Crystal record: MnMoO3F2 (Cmcm)

The starting structure is that of CuWO3F2 (P21/m), with Cu replaced by Mn, and W replaced by Mo.

Method
VASP relaxed the atoms and the lattice in PBE+U, with PBE PAW potentials (O, F, Mn_pv, Mo_pv), a 520 eV cutoff, Gaussian smearing of 0.05 eV, U = 3.9 eV on Mn d, U = 4.38 eV on Mo d and 4×3×2 k-points along the computed cell's own vectors. r2SCAN was run once at that geometry, with no U, from the same starting spins. The spins are collinear and spin–orbit coupling is left out, so no moment has an orbital part. An atom's moment is the part within a sphere round it, so the atoms' moments needn't add up to the cell's. In a test, such moments on V to Ni lay typically 0.2 to 0.4 μB from measured ordered moments. In a test, a search of spin orders like the one below ended with antiparallel spins for three in four known antiferromagnets, and with parallel ones for seven in eight ferromagnets.

Computing times, on virtual CPUs of a shared Intel Xeon server
Method | k-points | Work | Runs | Total CPU time
PBE+U (VASP) | 4×3×2 | 1 cell of 28 atoms, relaxed | 8 | 5.7 h
r2SCAN (VASP) | 4×3×2 | 1 cell of 28 atoms, fixed geometry | 1 | 88 min
A total includes any relaxation, mostly from another method's geometry, and further runs for band edges, spin states, other properties or references, whose cells and meshes can differ.

The PBE+U formation energy is against the pure elements, each relaxed by the same method but with no U on Mn or Mo. It includes the fitted corrections of Wang et al. (2021) that the Materials Project uses: −0.687 eV for each O, −0.462 eV for each F, −1.668 eV for each Mn and −3.202 eV for each Mo. In a test on known compounds, such values lay typically 0.05 eV per atom from measured enthalpies, and over 0.18 in one case of ten. It doesn't show whether the crystal is stable against other compounds.

Results
Property | Method and value
Net spin moment of the 28-atom cell | PBE+U gives 0.00 μB, r2SCAN gives 0.00 μB
Formation energy | PBE+U gives −2.432 eV/atom
Volume | PBE+U gives 13.83 Å³ per atom

In PBE+U the state given has antiparallel spins that cancel, and a gap at the computed k-points. Its spins started with sizes of 5 μB on Mn. The cell was doubled to hold this order. The crystal was first relaxed from a start with parallel spins, and two other patterns of signs were then tried at that geometry. The lower lay 4 meV per atom of Mn below the first state, so it was relaxed in its turn and is the one given. The first had parallel spins, with a net moment of 20.00 μB for this cell. So small a difference leaves the true order open. The relaxation kept the symmetry of the atoms and their starting spins. Any distortions of under 0.02 Å were then averaged out. The crystal started in the space group P21/m and ended in Cmcm. That change may belong to this one state at 0 K, and need not be seen in a sample.

Structure
The crystal is orthorhombic (Cmcm). Its 28-atom cell in JSON:
{"lattice_angstrom": [[-1.601, 0.0, 5.345], [7.3185, 0.0, -0.3177], [0.0, 10.0307, 0.0]], "species": ["O", "O", "O", "O", "O", "O", "O", "O", "O", "O", "O", "O", "F", "F", "F", "F", "F", "F", "F", "F", "Mn", "Mn", "Mn", "Mn", "Mo", "Mo", "Mo", "Mo"], "fractional": [[0.8328, 0.0832, 0.6168], [0.1672, 0.4168, 0.3832], [0.1672, 0.4168, 0.1168], [0.8648, 0.0912, 0.25], [0.1352, 0.4088, 0.75], [0.8328, 0.0832, 0.8832], [0.8328, 0.5832, 0.6168], [0.1672, 0.9168, 0.3832], [0.1672, 0.9168, 0.1168], [0.8648, 0.5912, 0.25], [0.1352, 0.9088, 0.75], [0.8328, 0.5832, 0.8832], [0.3625, 0.2156, 0.8925], [0.6375, 0.2844, 0.1075], [0.6375, 0.2844, 0.3925], [0.3625, 0.2156, 0.6075], [0.3625, 0.7156, 0.8925], [0.6375, 0.7844, 0.1075], [0.6375, 0.7844, 0.3925], [0.3625, 0.7156, 0.6075], [0.5, 0.0, 0.5], [0.5, 0.0, 0.0], [0.5, 0.5, 0.5], [0.5, 0.5, 0.0], [0.9584, 0.3646, 0.25], [0.0416, 0.1354, 0.75], [0.9584, 0.8646, 0.25], [0.0416, 0.6354, 0.75]]}

Spin moments in μB, in the same order of atoms:
PBE+U: −0.01 0.01 −0.01 0.00 0.00 0.01 0.01 −0.01 0.01 0.00 0.00 −0.01 0.00 0.00 0.00 0.00 0.00 0.00 0.00 0.00 4.66 −4.66 −4.66 4.66 0.00 0.00 0.00 0.00
r2SCAN: −0.01 0.01 −0.01 0.00 0.00 0.01 0.01 −0.01 0.01 0.00 0.00 −0.01 0.00 0.00 0.00 0.00 0.00 0.00 0.00 0.00 4.58 −4.58 −4.58 4.58 0.00 0.00 0.00 0.00